Relaxed structures: NbV2MoS6

Biaxial strain was applied to NbV2MoS6 in the (0001) plane. Positive strain is tensile. The atoms and the rest of the lattice relaxed, so that the only stress is the imposed one.

NbV2MoS6 (R3), spin-polarized, relaxed in r2SCAN (VASP) (doubtful):
{"group": "R3", "cell": {"a": 6.067, "c": 16.616}, "sites": [["Mo", "3a", 0, 0, 0.1711], ["Nb", "3a", 0, 0, 0.3314], ["S", "9b", 0.0011, 0.6611, 0.2488], ["S", "9b", 0.0039, 0.3418, 0.417], ["V", "3a", 0, 0, 0.6638], ["V", "3a", 0, 0, 0.8363]]}

NbV2MoS6 (R3), spin-polarized, relaxed in BLYP (SIESTA) (doubtful):
{"group": "R3", "cell": {"a": 6.147, "c": 17.039}, "sites": [["Mo", "3a", 0, 0, 0.8325], ["Nb", "3a", 0, 0, 0.6683], ["S", "9b", 0.0075, 0.6724, 0.0837], ["S", "9b", 0.0086, 0.3403, 0.9163], ["V", "3a", 0, 0, 0.1629], ["V", "3a", 0, 0, 0.3363]]}

NbV2MoS6 (R3), +0.5% biaxial strain in the (0001) plane, spin-polarized, relaxed in PBEsol (GPAW):
{"group": "R3", "cell": {"a": 5.682, "c": 17.308}, "sites": [["Mo", "3a", 0, 0, 0.1683], ["Nb", "3a", 0, 0, 0.3325], ["S", "9b", 0.0028, 0.3337, 0.7509], ["S", "9b", 0.0037, 0.6498, 0.2488], ["V", "3a", 0, 0, 0.6663], ["V", "3a", 0, 0, 0.8339]]}

NbV2MoS6 (R3), +0.5% biaxial strain in the (0001) plane, spin-polarized, relaxed in BLYP (SIESTA) (doubtful):
{"group": "R3", "cell": {"a": 6.178, "c": 16.948}, "sites": [["Mo", "3a", 0, 0, 0.1677], ["Nb", "3a", 0, 0, 0.3313], ["S", "9b", 0.0016, 0.3257, 0.7503], ["S", "9b", 0.0018, 0.6613, 0.2497], ["V", "3a", 0, 0, 0.6635], ["V", "3a", 0, 0, 0.8374]]}

NbV2MoS6 (R3), +1% biaxial strain in the (0001) plane, spin-polarized, relaxed in PBEsol (GPAW):
{"group": "R3", "cell": {"a": 5.71, "c": 17.211}, "sites": [["Mo", "3a", 0, 0, 0.8317], ["Nb", "3a", 0, 0, 0.6674], ["S", "9b", 0.0004, 0.3364, 0.5825], ["S", "9b", 0.0204, 0.6833, 0.0846], ["V", "3a", 0, 0, 0.166], ["V", "3a", 0, 0, 0.3337]]}

NbV2MoS6 (R3), +1% biaxial strain in the (0001) plane, spin-polarized, relaxed in BLYP (SIESTA) (doubtful):
{"group": "R3", "cell": {"a": 6.209, "c": 16.865}, "sites": [["Mo", "3a", 0, 0, 0.1678], ["Nb", "3a", 0, 0, 0.3311], ["S", "9b", 0.0016, 0.325, 0.7503], ["S", "9b", 0.0017, 0.6618, 0.2497], ["V", "3a", 0, 0, 0.6633], ["V", "3a", 0, 0, 0.8376]]}

NbV2MoS6 (R3), +1.5% biaxial strain in the (0001) plane, spin-polarized, relaxed in PBEsol (GPAW):
{"group": "R3", "cell": {"a": 5.739, "c": 17.114}, "sites": [["Mo", "3a", 0, 0, 0.8316], ["Nb", "3a", 0, 0, 0.6673], ["S", "9b", 0.0003, 0.3368, 0.5826], ["S", "9b", 0.0202, 0.683, 0.0846], ["V", "3a", 0, 0, 0.1658], ["V", "3a", 0, 0, 0.3338]]}

NbV2MoS6 (R3), +1.5% biaxial strain in the (0001) plane, spin-polarized, relaxed in r2SCAN (VASP) (doubtful):
{"group": "R3", "cell": {"a": 6.058, "c": 16.637}, "sites": [["Mo", "3a", 0, 0, 0.1711], ["Nb", "3a", 0, 0, 0.3315], ["S", "9b", 0.0011, 0.661, 0.2488], ["S", "9b", 0.0038, 0.3416, 0.417], ["V", "3a", 0, 0, 0.6638], ["V", "3a", 0, 0, 0.8363]]}

NbV2MoS6 (R3), +1.5% biaxial strain in the (0001) plane, spin-polarized, relaxed in BLYP (SIESTA) (doubtful):
{"group": "R3", "cell": {"a": 6.24, "c": 16.786}, "sites": [["Mo", "3a", 0, 0, 0.1678], ["Nb", "3a", 0, 0, 0.331], ["S", "9b", 0.0015, 0.6624, 0.2498], ["S", "9b", 0.0016, 0.3243, 0.7503], ["V", "3a", 0, 0, 0.663], ["V", "3a", 0, 0, 0.8378]]}

NbV2MoS6 (R3), +1.5% biaxial strain in the (0001) plane, other dimensions held, spin-polarized, relaxed in PBEsol (GPAW):
{"group": "R3", "cell": {"a": 5.739, "c": 17.405}, "sites": [["Mo", "3a", 0, 0, 0.8316], ["Nb", "3a", 0, 0, 0.6673], ["S", "9b", 0.0039, 0.3339, 0.9159], ["S", "9b", 0.018, 0.6809, 0.0845], ["V", "3a", 0, 0, 0.1659], ["V", "3a", 0, 0, 0.3338]]}
